Hf8C2N3 (C2/m)

The starting structure is a calculated one from the Alexandria database (agm003355838).

Our DFT code relaxed the cell in r2SCAN, with our DFT code's soft PAW datasets, plane waves to 500 eV, Gaussian smearing of 0.1 eV. That geometry also served for the hybrid HSE06 (our DFT code). A copy was also relaxed with PBEsol (our DFT code) and the machine-learned potential PET-OMat-S.

Computing times, on virtual CPUs of a shared AMD EPYC server
Method | k-points | One run
r2SCAN (our DFT code) | 6×6×6 | 3 min on 1 CPU
r2SCAN (VASP) | 6×6×6 | not given
PBEsol (our DFT code) | 6×6×6 | 1.9 min on 1 CPU
r2SCAN+SOC (our DFT code) | 6×6×6 | 2.2 min on 4 CPUs
TM (VASP) | 6×6×6 | not given
HSE06 (our DFT code) | 6×6×6 | 1.7 min on 12 CPUs
HISS (our DFT code) | 6×6×6 | 1.7 min on 12 CPUs
PET-OMat-S | n/a | under 1 s on 1 CPU
One run is the wall time to compute the 13-atom cell from scratch, at fixed geometry with those k-points, plus any analysis of its bands, orbitals and charges, which differs between methods.

The formation energy's elemental references include diamond-cubic C. HSE06 tends to make a metal's bands too wide and its moments too large, so a GGA is often nearer to measurement. The density of states is a broadened average over interpolated bands, and can be 20% or more from the value at the Fermi level itself.

Property | r2SCAN | HSE06 | PBEsol | PET-OMat-S
Formation energy (eV/atom) | −1.225 | n/a | −1.192 | −1.138
Volume per atom (Å³) | 14.57 | n/a | 14.28 | 14.66
Bulk modulus (GPa) | n/a | n/a | 203 | 177
Density of states within 0.4 eV of E_F (states/eV per atom) | 0.40 | 0.32 | 0.43 | n/a
Shear modulus (GPa) | n/a | n/a | 110 | 102
Debye temperature from elasticity (K) | n/a | n/a | 392 | 379
Highest phonon at Γ (cm⁻¹) | n/a | n/a | 677 | 666

It has no band gap in r2SCAN, and the states at the Fermi level are mainly Hf d. It has none in HSE06 or HISS either.

At 0 K, PBEsol finds no imaginary vibration at the zone centre.

{"space_group": "C2/m (No. 12)", "abc_angstrom": [10.564, 6.464, 5.548], "angles": [90, 91.15, 90], "sites": [["C", "4i", 0.2586, 0, 0.0015], ["N", "2a", 0, 0, 0], ["N", "4h", 0, 0.2481, 0.5], ["Hf", "4i", 0.1173, 0, 0.6767], ["Hf", "4i", 0.3786, 0, 0.339], ["Hf", "8j", 0.1289, 0.2448, 0.1656]]}